Computed properties of CdZn3SeTe3 (P3m1)

The starting structure is that of ZnTe (P6_3mc), with 1/4 of the Zn replaced by Cd and 1/4 of the Te replaced by Se in one ordered arrangement.

Our DFT code relaxed the cell in PBEsol, with our DFT code's soft PAW datasets, plane waves to 420 eV, Gaussian smearing of 0.02 eV. That geometry also served for the hybrid HSE06@PBE (GPAW). A copy was also relaxed with the machine-learned potential MACE-MPA-0.

Computing times, on virtual CPUs of a shared Intel Xeon (Granite Rapids) server
Method | k-points | One run
PBEsol (our DFT code) | 7×7×2 | 59 s on 1 CPU
r2SCAN (our DFT code) | 7×7×2 | 43 s on 1 CPU
HSE06@PBE (GPAW) | 4×4×1 | not given
MACE-MPA-0 | n/a | under 1 s on 1 CPU
One run is the wall time to compute the 8-atom cell from scratch, at fixed geometry with those k-points, plus any analysis of its bands, orbitals and charges, which differs between methods.

Spin-orbit coupling is left out of the properties listed below, though the crystal holds Te.

The crystal is trigonal (P3m1). Its primitive cell in fractional coordinates:
a, b, c = 4.273, 4.273, 14.149 Å; α, β, γ = 90°, 90°, 120°
Zn 0.6667 0.3333 0.9952
Zn 0.6667 0.3333 0.4973
Zn 0 0 0.7468
Se 0 0 0.4499
Cd 0 0 0.2647
Te 0.6667 0.3333 0.1801
Te 0.6667 0.3333 0.6836
Te 0 0 0.9325

Cd has 1 Se at 2.62 and 3 Te at 2.74 Å.

Band gap (eV): PBEsol gives 0.22, HSE06@PBE gives 1.00
Formation energy (eV/atom): PBEsol gives −0.411, MACE-MPA-0 gives −0.504
Volume per atom (Å³): PBEsol gives 27.97, MACE-MPA-0 gives 30.03
Bulk modulus (GPa): PBEsol gives 49, MACE-MPA-0 gives 44

The PBEsol gap is so narrow that the bands may be crossed or inverted.

At 0 K, PBEsol finds no imaginary vibration at the zone centre.